Relaxed structures: ZrCuSi2

In ZrCuSi2, one Cu atom in 8 was replaced by Li or Au. All runs used one cell of 32 atoms, in which the atoms and the lattice relaxed.

Li substituting for Cu in ZrCuSi2 (P4/nmm), 1 in 8, relaxed in PBEsol (GPAW):
{"group": "I-4m2", "cell": {"a": 7.348, "c": 17.985}, "sites": [["Cu", "2b", 0, 0, 0.5], ["Cu", "4f", 0, 0.5, 0.0003], ["Cu", "8g", 0.2481, 0.2481, 0], ["Li", "2a", 0, 0, 0], ["Si", "2c", 0, 0.5, 0.25], ["Si", "2d", 0, 0.5, 0.75], ["Si", "4e", 0, 0, 0.2503], ["Si", "8h", 0.2497, 0.2503, 0.25], ["Si", "8i", 0, 0.2505, 0.5851], ["Si", "8i", 0, 0.2523, 0.0873], ["Zr", "8i", 0, 0.2495, 0.3676], ["Zr", "8i", 0, 0.2495, 0.8675]]}

Au substituting for Cu in ZrCuSi2 (P4/nmm), 1 in 8, relaxed in PBEsol (GPAW):
{"group": "I-4m2", "cell": {"a": 7.38, "c": 18.049}, "sites": [["Au", "2a", 0, 0, 0], ["Cu", "2b", 0, 0, 0.5], ["Cu", "4f", 0, 0.5, 0.0009], ["Cu", "8g", 0.2458, 0.2458, 0.5], ["Si", "2c", 0, 0.5, 0.25], ["Si", "2d", 0, 0.5, 0.75], ["Si", "4e", 0, 0, 0.2496], ["Si", "8h", 0.2494, 0.2506, 0.75], ["Si", "8i", 0, 0.2513, 0.5855], ["Si", "8i", 0, 0.2573, 0.0903], ["Zr", "8i", 0, 0.2472, 0.3669], ["Zr", "8i", 0, 0.2518, 0.8667]]}

Au substituting for Cu in ZrCuSi2 (P4/nmm), 1 in 8, relaxed in r2SCAN (VASP):
{"group": "I-4m2", "cell": {"a": 7.399, "c": 18.336}, "sites": [["Au", "2a", 0, 0, 0], ["Cu", "2b", 0, 0, 0.5], ["Cu", "4f", 0, 0.5, 0.0006], ["Cu", "8g", 0.2456, 0.2456, 0.5], ["Si", "2c", 0, 0.5, 0.25], ["Si", "2d", 0, 0.5, 0.75], ["Si", "4e", 0, 0, 0.2497], ["Si", "8h", 0.2494, 0.2506, 0.75], ["Si", "8i", 0, 0.2514, 0.583], ["Si", "8i", 0, 0.2574, 0.0873], ["Zr", "8i", 0, 0.2475, 0.3667], ["Zr", "8i", 0, 0.2518, 0.8663]]}
